Relaxed structures: AlGa2N3

A uniaxial stress strained AlGa2N3 along [001]. Positive strain is tensile. Indices refer to the conventional cell of the ordered crystal (Cmc21). On the hexagonal axes of the simpler crystal in which Ga and Al aren't told apart, [001] is of the type <0001>. The atoms and the rest of the lattice relaxed, so that the only stress is the imposed one.

AlGa2N3 (Cmc21), -1.5% uniaxial strain along [001], relaxed in PBEsol (VASP):
{"group": "Cmc2_1", "cell": {"a": 9.5, "b": 5.483, "c": 5.05}, "sites": [["Al", "4a", 0, 0.1649, 0.5004], ["Ga", "8b", 0.1658, 0.3322, 0.0005], ["N", "4a", 0, 0.1589, 0.127], ["N", "8b", 0.163, 0.3298, 0.6158]]}

AlGa2N3 (Cmc21), -3% uniaxial strain along [001], relaxed in PBEsol (VASP):
{"group": "Cmc2_1", "cell": {"a": 9.533, "b": 5.502, "c": 4.973}, "sites": [["Al", "4a", 0, 0.165, 0.5022], ["Ga", "8b", 0.1658, 0.3322, 0.0025], ["N", "4a", 0, 0.1589, 0.125], ["N", "8b", 0.163, 0.3298, 0.6139]]}

AlGa2N3 (Cmc21), -4.5% uniaxial strain along [001], relaxed in PBEsol (VASP):
{"group": "Cmc2_1", "cell": {"a": 9.568, "b": 5.523, "c": 4.896}, "sites": [["Al", "4a", 0, 0.1651, 0.5042], ["Ga", "8b", 0.1658, 0.3322, 0.0048], ["N", "4a", 0, 0.1589, 0.1227], ["N", "8b", 0.163, 0.3299, 0.6118]]}

AlGa2N3 (Cmc21), -4.5% uniaxial strain along [001], other dimensions held, relaxed in PBEsol (VASP):
{"group": "Cmc2_1", "cell": {"a": 9.471, "b": 5.465, "c": 4.896}, "sites": [["Al", "4a", 0, 0.1651, 0.5033], ["Ga", "8b", 0.1658, 0.3321, 0.0039], ["N", "4a", 0, 0.1589, 0.1237], ["N", "8b", 0.163, 0.3299, 0.6126]]}
